Relaxed structures: LaCu2Ge2

One point defect at a time was put into LaCu2Ge2: La-on-Cu antisite; Ge vacancy; H interstitial. The perfect cell has 25 atoms. Its lattice was held, and the atoms relaxed.

A neutral La-on-Cu antisite in LaCu2Ge2 (I4/mmm), 25-atom cell, relaxed in r2SCAN:
{"group": "I-4", "cell": {"a": 9.432, "c": 10.164}, "sites": [["Cu", "2d", 0, 0.5, 0.75], ["Cu", "8g", 0.0816, 0.8001, 0.7475], ["Cu", "8g", 0.099, 0.8076, 0.2536], ["Ge", "4e", 0, 0, 0.3797], ["Ge", "8g", 0.1096, 0.3028, 0.8698], ["Ge", "8g", 0.1154, 0.2731, 0.1141], ["La", "2a", 0, 0, 0], ["La", "2c", 0, 0.5, 0.25], ["La", "8g", 0.0965, 0.3021, 0.5017]]}

A neutral La-on-Cu antisite in LaCu2Ge2 (I4/mmm), 25-atom cell, relaxed in PBE:
{"group": "I-4", "cell": {"a": 9.481, "c": 10.256}, "sites": [["Cu", "2d", 0, 0.5, 0.75], ["Cu", "8g", 0.0833, 0.801, 0.7476], ["Cu", "8g", 0.0981, 0.8062, 0.2535], ["Ge", "4e", 0, 0, 0.38], ["Ge", "8g", 0.1094, 0.3023, 0.8694], ["Ge", "8g", 0.1151, 0.2738, 0.113], ["La", "2a", 0, 0, 0], ["La", "2c", 0, 0.5, 0.25], ["La", "8g", 0.0962, 0.3022, 0.5027]]}

A neutral Ge vacancy in LaCu2Ge2 (I4/mmm), 25-atom cell, relaxed in r2SCAN:
{"group": "I4", "cell": {"a": 9.432, "c": 10.164}, "sites": [["Cu", "4b", 0, 0.5, 0.0481], ["Cu", "8c", 0.0904, 0.8051, 0.0511], ["Cu", "8c", 0.0923, 0.8116, 0.5504], ["Ge", "2a", 0, 0, 0.19], ["Ge", "8c", 0.1017, 0.2995, 0.6704], ["Ge", "8c", 0.1088, 0.3011, 0.9262], ["La", "2a", 0, 0, 0.802], ["La", "8c", 0.0988, 0.3009, 0.2986]]}

A neutral Ge vacancy in LaCu2Ge2 (I4/mmm), 25-atom cell, relaxed in PBE:
{"group": "I4", "cell": {"a": 9.481, "c": 10.256}, "sites": [["Cu", "4b", 0, 0.5, 0.0479], ["Cu", "8c", 0.0888, 0.8068, 0.0522], ["Cu", "8c", 0.0899, 0.8153, 0.5477], ["Ge", "2a", 0, 0, 0.1974], ["Ge", "8c", 0.1027, 0.2993, 0.6705], ["Ge", "8c", 0.1103, 0.301, 0.9265], ["La", "2a", 0, 0, 0.8017], ["La", "8c", 0.0991, 0.3025, 0.2982]]}

A neutral H interstitial in LaCu2Ge2 (I4/mmm), 25-atom cell, relaxed in r2SCAN:
26
Lattice="-2.109 6.327 5.0821 -6.327 -2.109 -5.0821 2.109 -6.327 5.0821" pbc="T T T"
Cu -4.237 -2.066 -2.577
Cu -6.319 -0.034 -2.575
La -4.212 -4.21 -0.023
La -4.219 0.012 -0.04
Ge -2.099 -6.298 1.241
Ge -2.103 -2.098 1.223
Ge -6.347 2.16 1.228
Ge -6.32 -1.966 1.253
Ge -2.111 2.021 1.265
Cu -2.098 -4.186 2.503
Cu -4.216 -2.135 2.501
Cu -0.006 -2.133 2.512
Cu -6.321 0.113 2.53
Cu -4.236 2.08 2.502
Cu -2.107 -0.069 2.559
Ge -4.199 -4.238 3.765
Ge 0.002 -4.244 3.759
Ge -4.223 -0.017 3.782
Ge 0.006 -0.024 3.789
Ge -4.241 4.2 3.761
La -2.114 2.114 5.04
La -6.322 -2.089 5.054
La -2.114 -2.11 5.064
H 0.001 -2.417 6.071
Cu -2.093 -0.031 7.58
Cu -0.001 -1.99 7.651

A neutral H interstitial in LaCu2Ge2 (I4/mmm), 25-atom cell, relaxed in PBE:
26
Lattice="-2.12 6.3599 5.128 -6.3599 -2.12 -5.128 2.12 -6.3599 5.128" pbc="T T T"
Cu -4.259 -2.09 -2.599
Cu -6.356 -0.022 -2.597
La -4.233 -4.235 -0.022
La -4.24 0.007 -0.033
Ge -2.114 -6.343 1.248
Ge -2.11 -2.126 1.231
Ge -6.379 2.161 1.236
Ge -6.355 -1.988 1.271
Ge -2.121 2.015 1.277
Cu -2.108 -4.227 2.528
Cu -4.234 -2.141 2.525
Cu -0.004 -2.134 2.536
Cu -4.252 2.107 2.525
Cu -2.115 -0.086 2.58
Cu -6.36 0.105 2.561
Ge -4.22 -4.257 3.804
Ge -0.002 -4.255 3.809
Ge -4.243 -0.011 3.816
Ge 0.006 -0.017 3.828
Ge -4.263 4.231 3.8
La -6.356 -2.105 5.095
La -2.126 -2.124 5.111
La -2.124 2.118 5.089
H 0.001 -2.315 6.08
Cu 0 -2.058 7.711
Cu -2.111 -0.018 7.653
